Computed properties of PtNi2Al (I-4m2)

PtNi2Al was built from PtNi2Ga (I-4m2) by replacing Ga by Al.

Method
We optimised the atoms and lattice with plane-wave r2SCAN in our DFT code, keeping the symmetry. We then ran PBEsol+SOC (VASP) on the result. For comparison we relaxed it with the hybrid HSE06 (our DFT code) and PBEsol (our DFT code).

Computing times, on virtual CPUs of a shared AMD EPYC server
Method | k-points | One run
r2SCAN (our DFT code) | 13×13×13 | 1.9 min on 1 CPU
PBEsol (our DFT code) | 13×13×13 | 76 s on 1 CPU
PBEsol+SOC (VASP) | 13×13×13 | not given
r2SCAN+rVV10 (VASP) | 13×13×13 | not given
rMS-RPBEl (VASP) | 13×13×13 | not given
HSE06 (our DFT code) | 11×11×11 | 49 s on 12 CPUs
RPA@PBEsol (VASP) | n/a | not given
PBEsol+DMFT (w2dynamics) | 16×16×16 | not given
One run is the wall time to compute the 4-atom cell from scratch, at fixed geometry with those k-points, plus any analysis of its bands, orbitals and charges, which differs between methods. The RPA's time for a cell covers about twenty starts of its program, on the primitive cell and several k-meshes, which count as one run. DMFT's k-points and times are for primitive cells, which can have fewer atoms, and one run covers its bands and all the iterations of its loop.

r2SCAN tends to overstate a metal's moments. HSE06 tends to make a metal's bands too wide and its moments too large, so a GGA is often nearer to measurement. The density of states is a broadened average over interpolated bands, and can be 20% or more from the value at the Fermi level itself. The spins were started parallel, and another order may lie lower.

Structure
The crystal is tetragonal (I-4m2). Its primitive cell in POSCAR format:
PtNi2Al
1.0
-1.8717 1.8717 3.5399
1.8717 -1.8717 3.5399
1.8717 1.8717 -3.5399
Ni Al Pt
2 1 1
Direct
0 0 0
0.25 0.75 0.5
0.75 0.25 0.5
0.5 0.5 0

Properties
Property | r2SCAN | HSE06 | PBEsol | PBEsol+SOC
Formation energy (eV/atom) | −0.547 | −0.683 | −0.543 | n/a
Spin moment per atom (μB) | 0.24 | 0.38 | 0.07 | 0.06
Volume per atom (Å³) | 12.40 | 12.69 | 12.25 | n/a
Bulk modulus (GPa) | n/a | n/a | 216 | n/a
Density of states at E_F (states/eV per atom) | 0.96 | 0.28 | 1.20 | 1.18
Shear modulus (GPa) | n/a | n/a | 77 | n/a

It has no band gap in r2SCAN, and the states at the Fermi level are mainly Ni d. It has none in HSE06 either. Dynamical mean-field theory (PBEsol+DMFT in w2dynamics; U = 8.5 eV and J = 0.93 eV on Ni d) describes the paramagnet at 600 K. Such results depend on U and J. The paramagnet is a Fermi liquid. It has a mass enhancement of 1.8 and no large unscreened d moment.

Experiment
A sample of this composition has been made, with a cell that fits Pm-3m (Cao et al., 2021).

Stability
At 0 K, r2SCAN finds it unstable, with imaginary vibration at the zone centre (down to 223i cm⁻¹), though PBEsol finds no imaginary vibration at the zone centre. The RPA's numerical error is about 5 meV per atom in a crystal with a clear gap and 15 in one without, or at times three times that, so it doesn't resolve smaller differences. Its formation energies count from magnetic elements whose own energies can be 0.1 to 0.2 eV per atom off. In RPA@PBEsol (VASP), at the r2SCAN geometry and so with some strain energy, this crystal's formation energy from the elements is −0.549 eV/atom.